Crystal record: K2AgCoH6 (P-3m1)

The starting structure is a calculated one from the Alexandria database (agm004930192).

Method
The geometry is from HSE06 (our DFT code, 420 eV cutoff) under symmetry constraints. Values from r2SCAN (our DFT code), the machine-learned potential PET-OMat-S and r2SCAN+rVV10 (our DFT code) follow a separate relaxation.

Computing times, on virtual CPUs of a shared AMD EPYC server
Method | k-points | One run
HSE06 (our DFT code) | 6×6×5 | 46 s on 2 CPUs
HSE06 (VASP) | 3×3×3 | not given
r2SCAN (our DFT code) | 6×6×5 | 22 s on 1 CPU
r2SCAN+rVV10 (our DFT code) | 6×6×5 | 19 s on 1 CPU
HLE17 (VASP) | 6×6×5 | not given
HISS (our DFT code) | 3×3×3 | 36 s on 1 CPU
PET-OMat-S | n/a | under 1 s on 1 CPU
One run is the wall time to compute the 10-atom cell from scratch, at fixed geometry with those k-points, plus any analysis of its bands, orbitals and charges, which differs between methods. Semilocal runs correct the energies, forces and stresses of HSE06 (VASP) for a coarse k-mesh, and a single run's time leaves them out.

The properties listed below are for a state with no moment on Co.

Structure
data_K2AgCoH6
_symmetry_space_group_name_H-M 'P-3m1'
_symmetry_Int_Tables_number 164
_cell_length_a 5.668
_cell_length_b 5.668
_cell_length_c 5.12
_cell_angle_alpha 90
_cell_angle_beta 90
_cell_angle_gamma 120
loop_
_atom_site_label
_atom_site_fract_x
_atom_site_fract_y
_atom_site_fract_z
H1 0.1316 0.2631 0.1702
K1 0.6667 0.3333 0.2032
Co1 0 0 0
Ag1 0 0 0.5

Stability
At 0 K, PBEsol in our DFT code finds no imaginary vibration at the zone centre.

Properties
Band gap (eV): HSE06 gives 3.39, r2SCAN gives 2.12, r2SCAN+rVV10 gives 2.09
Formation energy (eV/atom): HSE06 gives −0.209, r2SCAN gives −0.215, PET-OMat-S gives −0.191, r2SCAN+rVV10 gives −0.212
Volume per atom (Å³): HSE06 gives 14.24, r2SCAN gives 13.83, PET-OMat-S gives 14.48, r2SCAN+rVV10 gives 13.45
Bulk modulus (GPa): PET-OMat-S gives 28
Harmonic-mean electron mass (m_e): r2SCAN gives 0.781, r2SCAN+rVV10 gives 0.780
Shear modulus (GPa): PET-OMat-S gives 16
Debye temperature from elasticity (K): PET-OMat-S gives 318
Highest TO phonon at Γ (cm⁻¹): PET-OMat-S gives 1726

In HSE06 the gap is direct.